Monoclinic Be2Si2As3P from first principles

This crystal was built from BeSiP2 (R3m; itself made from GaAs by substitution) by replacing 75% of the P by As in an ordered pattern.

PBEsol: plane-wave DFT (GPAW), gave the structure
SevenNet-l3i5: machine-learned potential, relaxed for itself

Computing times, on virtual CPUs of a shared server
Method | k-points | One run
PBEsol (GPAW) | 11×7×7 | 1.7 min on 2 CPUs
rSCAN (VASP) | 11×7×7 | not given
SevenNet-l3i5 | n/a | under 1 s on 1 CPU
One run is the wall time to compute the 8-atom cell from scratch, at fixed geometry with those k-points, plus any analysis of its bands, orbitals and charges, which differs between methods.

The density of states is a broadened average over interpolated bands, and can be 20% or more from the value at the Fermi level itself.

The crystal is monoclinic (Pm). Its primitive cell in extended XYZ format, in Å:
8
Lattice="-3.7298 0 0 0 -2.1549 6.0453 0 6.4622 -0.0009" pbc="T T T"
Be -1.865 -1.073 3.197
Be 0 2.148 3.085
Si 0 4.341 5.93
Si -1.865 1.044 5.936
As 0 4.299 3.633
As -1.865 1.083 3.632
As -1.865 5.391 0.931
P 0 2.149 0.856

Method | Volume per atom (Å³) | Bulk modulus (GPa) | Density of states within 0.4 eV of E_F (states/eV per atom)
PBEsol | 18.21 | n/a | 0.09
SevenNet-l3i5 | 18.75 | 79 | n/a

It has no band gap in PBEsol.

At 0 K, SevenNet-l3i5 finds no imaginary vibration in a supercell of 64 atoms. Its PBEsol energy of mixing from BeSiP2 and BeSiAs2 in the R3m structure is +16 meV/atom.